Relaxed structures: Hf2ZrTiO8

The amount of N in Hf2ZrTiO8 was varied, by putting it in place of one O atom (site 7 of 8) in cells of 24 and 12 atoms. In each cell the atoms and the lattice relaxed.

Hf2ZrTiO8 (Pm), relaxed in PBEsol (VASP):
{"group": "Pm", "cell": {"a": 5.506, "b": 3.273, "c": 6.376, "beta": 93.9}, "sites": [["Hf", "1a", 0.7353, 0, 0.6081], ["Hf", "1b", 0.7574, 0.5, 0.1164], ["O", "1a", 0.3443, 0, 0.5564], ["O", "1a", 0.5174, 0, 0.1336], ["O", "1a", 0.8764, 0, 0.92], ["O", "1a", 0.9523, 0, 0.3435], ["O", "1b", 0.0307, 0.5, 0.6615], ["O", "1b", 0.1593, 0.5, 0.109], ["O", "1b", 0.5238, 0.5, 0.825], ["O", "1b", 0.6126, 0.5, 0.4252], ["Ti", "1b", 0.2355, 0.5, 0.4106], ["Zr", "1a", 0.2551, 0, 0.8908]]}

N substituting for O (site 7 of 8) in Hf2ZrTiO8 (Pm), 6.25% N, spin-polarized, relaxed in PBEsol (VASP):
24
Lattice="5.5032 3.2721 -0.1743 -5.5032 3.2721 0.1743 -0.2027 3.2721 6.4043" pbc="T T T"
O 0.661 3.258 0.485
Zr 4.076 3.271 0.568
O -4.843 3.286 0.66
Zr -1.427 3.273 0.742
O 2.587 4.908 1.018
O -2.931 4.908 1.207
O -0.238 4.908 2.149
O -0.229 1.636 2.177
Hf 1.368 3.261 2.446
Hf 1.368 6.555 2.446
O -1.992 3.256 2.889
O -1.992 6.56 2.889
O 1.985 4.908 3.603
Ti 4.084 4.908 3.656
Ti -1.402 4.908 3.814
N -3.366 4.908 3.889
O 0.128 3.23 4.189
O 0.128 6.586 4.189
O 2.472 6.512 5.47
Hf 1.136 4.908 5.607
O -3.031 6.577 5.644
Hf 1.148 8.18 5.626
O -1.065 4.908 5.739
O -1.059 8.18 5.75

N substituting for O (site 7 of 8) in Hf2ZrTiO8 (Pm), 12.5% N, spin-polarized, relaxed in PBEsol (VASP):
12
Lattice="0 -3.2768 0 5.5164 0 -0.1888 -0.2198 0 6.4172" pbc="T T T"
O 0.66 0 0.485
Zr 4.094 0 0.564
O 2.589 -1.638 1.009
O 5.278 -1.638 1.965
Hf 1.37 0 2.453
O 3.522 0 2.689
Ti 4.087 -1.638 3.632
N 2.115 -1.638 3.688
O 0.12 0 4.2
O 2.424 0 5.499
Hf 1.105 -1.638 5.617
O 4.417 -1.638 5.57
